Monoclinic Nb3Si3C5 from first principles

The starting structure is that of Nb6C5 (C2/m), with half of the Nb replaced by Si in one ordered arrangement.

Method
The geometry is from PBEsol (VASP, 520 eV cutoff) under symmetry constraints. Values from the machine-learned potential PET-OMat-S follow a separate relaxation.

Computing times, on virtual CPUs of a shared server
Method | k-points | One run
PBEsol (VASP) | 8×8×6 | 3.5 min on 2 CPUs
r2SCAN+rVV10 (VASP) | 8×8×6 | 3.6 min on 6 CPUs
PET-OMat-S | n/a | under 1 s on 1 CPU
One run is the wall time to compute the 11-atom cell from scratch, at fixed geometry with those k-points, plus any analysis of its bands, orbitals and charges, which differs between methods.

The density of states is a broadened average over interpolated bands, and can be 20% or more from the value at the Fermi level itself. The formation energy's elemental references include diamond-cubic C.

Structure
{"space_group": "Cm (No. 8)", "abc_angstrom": [4.509, 10.064, 5.526], "angles": [90, 112.66, 90], "sites": [["C", "2a", 0.4331, 0, 0.4765], ["C", "4b", 0.4252, 0.1496, 0.9789], ["C", "4b", 0.4643, 0.2941, 0.4671], ["Si", "2a", 0.3012, 0, 0.7687], ["Si", "4b", 0.2632, 0.1572, 0.2557], ["Nb", "2a", 0.8289, 0, 0.2956], ["Nb", "4b", 0.3157, 0.3485, 0.7778]]}

Properties
Property | PBEsol | PET-OMat-S
Formation energy (eV/atom) | 0.015 | 0.140
Volume per atom (Å³) | 10.52 | 10.91
Bulk modulus (GPa) | n/a | 210
Density of states within 0.4 eV of E_F (states/eV per atom) | 0.19 | n/a

It has no band gap in PBEsol, and the states at the Fermi level are mainly Nb d.

Stability
At 0 K, PET-OMat-S finds no imaginary vibration at the zone centre.